Ti4AlC2Sb (P-6m2)

The starting structure is that of Hf2PbC (P6_3/mmc), with Pb replaced by equal parts of Al and Sb and Hf replaced by Ti in one ordered arrangement.

Structure relaxed by PBEsol in the program VASP. Relaxed separately: the machine-learned potential PET-MAD-S 1.6.

Computing times, on virtual CPUs of a shared server
Method | k-points | One run
PBEsol (VASP) | 13×13×3 | 2.3 min on 1 CPU
r2SCAN (VASP) | 13×13×3 | 4.6 min on 1 CPU
PET-MAD-S 1.6 | n/a | under 1 s on 1 CPU
One run is the wall time to compute the 8-atom cell from scratch, at fixed geometry with those k-points, plus any analysis of its bands, orbitals and charges, which differs between methods.

The density of states is a broadened average over interpolated bands, and can be 20% or more from the value at the Fermi level itself. The formation energy's elemental references include diamond-cubic C.

The crystal is hexagonal (P-6m2). Its primitive cell in POSCAR format:
Ti4AlC2Sb
1.0
3.1178 0 0
-1.5589 2.7001 0
0 0 13.4115
C Al Ti Sb
2 1 4 1
Direct
0 0 0.75
0 0 0.25
0.6667 0.3333 0
0.6667 0.3333 0.6672
0.3333 0.6667 0.8331
0.3333 0.6667 0.1669
0.6667 0.3333 0.3328
0.3333 0.6667 0.5

Property | Method and value
Formation energy (eV/atom) | PBEsol gives −0.754, PET-MAD-S 1.6 gives −0.818
Volume per atom (Å³) | PBEsol gives 14.11, PET-MAD-S 1.6 gives 14.37
Bulk modulus (GPa) | PET-MAD-S 1.6 gives 138
Density of states at E_F (states/eV per atom) | PBEsol gives 0.42

It has no band gap in PBEsol, and the states at the Fermi level are mainly Ti d.

At 0 K, PET-MAD-S 1.6 finds no imaginary vibration in a supercell of 32 atoms.